In2ScN3 (P-3m1)

This crystal was derived from In2AlN3 (P-3m1; itself made from InN by substitution) by replacing Al by Sc.

We optimised the atoms and lattice with plane-wave PBEsol in Quantum ESPRESSO, keeping the symmetry. We then ran the hybrid HSE06 (VASP) on the result. For comparison we relaxed it with the machine-learned potential MACE-MPA-0.

Computing times, on virtual CPUs of a shared server
Method | k-points | One run
PBEsol (Quantum ESPRESSO) | 10×10×4 | 2.5 min on 1 CPU
SCAN (VASP) | 10×10×4 | not given
HSE06 (VASP) | 5×5×2 | not given
MACE-MPA-0 | n/a | under 1 s on 1 CPU
One run is the wall time to compute the 6-atom cell from scratch, at fixed geometry with those k-points, plus any analysis of its bands, orbitals and charges, which differs between methods.

A mobility here is the drift mobility that phonons alone allow, with no impurities, defects or alloy disorder; a Hall mobility can be 0.6 to 2 times that. It is from the Boltzmann equation at the PBEsol geometry, with bands fitted to a separate HSE06 run and spin–orbit coupling added. The phonons and couplings are PBE's, but their electric fields are screened by a lower permittivity, from a rule tuned to measured ones. In tests it was 0.7 to 1.1 times the highest measured mobility for the purest crystals (Si, Ge, GaAs and InP), and 0.5 to 3 times it for most others. A change of under about 10% can be numerical. For holes, two kinds of valley lie so close in energy that HSE06's usual error could change the mobility greatly.

Method | Band gap (eV) | Formation energy (eV/atom) | Volume per atom (Å³) | Electron mobility at 300 K (mean over directions), in cm²/(V s)
PBEsol | 1.22 | −0.599 | 12.04 | 1101
HSE06 | 2.35 | n/a | n/a | n/a
MACE-MPA-0 | n/a | −0.467 | 12.50 | n/a

In PBEsol the gap is direct; the valence edge is mainly N p; the conduction edge is mainly N s and In s.

At 0 K, PBEsol finds no imaginary vibration at the zone centre.

The crystal is trigonal, P-3m1 (No. 164), with a = 3.257 Å, c = 7.863 Å. Its sites are N 1b (0, 0, 1/2), 2d (1/3, 2/3, 0.156); Sc 1a (0, 0, 0); In 2d (2/3, 1/3, 0.328).